Crystal record: Mg6ZnIn2 (P-62m)

The starting structure is a calculated one from the Alexandria database (agm003490245).

Method
The geometry is from r2SCAN (our DFT code, 500 eV cutoff) under symmetry constraints. Values from PBEsol (our DFT code) and the machine-learned potential PET-OMat-S follow a separate relaxation.

Computing times, on virtual CPUs of a shared AMD EPYC server
Method | k-points | One run
r2SCAN (our DFT code) | 5×5×10 | 63 s on 1 CPU
r2SCAN (VASP) | 5×5×10 | not given
PBEsol (our DFT code) | 5×5×10 | 39 s on 1 CPU
mBEEF (VASP) | 5×5×10 | not given
r2SCAN+rVV10 (our DFT code) | 5×5×10 | 82 s on 1 CPU
HSE06 (our DFT code) | 5×5×10 | 2.2 min on 8 CPUs
PET-OMat-S | n/a | under 1 s on 1 CPU
One run is the wall time to compute the 9-atom cell from scratch, at fixed geometry with those k-points, plus any analysis of its bands, orbitals and charges, which differs between methods.

The density of states is a broadened average over interpolated bands, and can be 20% or more from the value at the Fermi level itself.

Structure
The crystal is hexagonal (P-62m). Its primitive cell in extended XYZ format, in Å:
9
Lattice="8.0987 0 0 -4.0494 7.0137 0 0 0 3.397" pbc="T T T"
Mg -2.565 4.442 0
Mg 5.129 0 0
Mg 1.485 2.571 0
Mg -1.086 1.88 1.698
Mg 2.171 0 1.698
Mg 2.964 5.133 1.698
Zn 0 0 0
In 4.049 2.338 1.698
In 0 4.676 1.698

Properties
Property | Method and value
Formation energy (eV/atom) | r2SCAN gives −0.113, PBEsol gives −0.100, PET-OMat-S gives −0.103
Volume per atom (Å³) | r2SCAN gives 21.44, PBEsol gives 21.28, PET-OMat-S gives 21.88
Bulk modulus (GPa) | PBEsol gives 45, PET-OMat-S gives 43
Density of states at E_F (states/eV per atom) | r2SCAN gives 0.42, PBEsol gives 0.45
Highest phonon at Γ (cm⁻¹) | PBEsol gives 243, PET-OMat-S gives 237

It has no band gap in r2SCAN. It has none in HSE06 either.

Stability
At 0 K, PBEsol finds no imaginary vibration at the zone centre.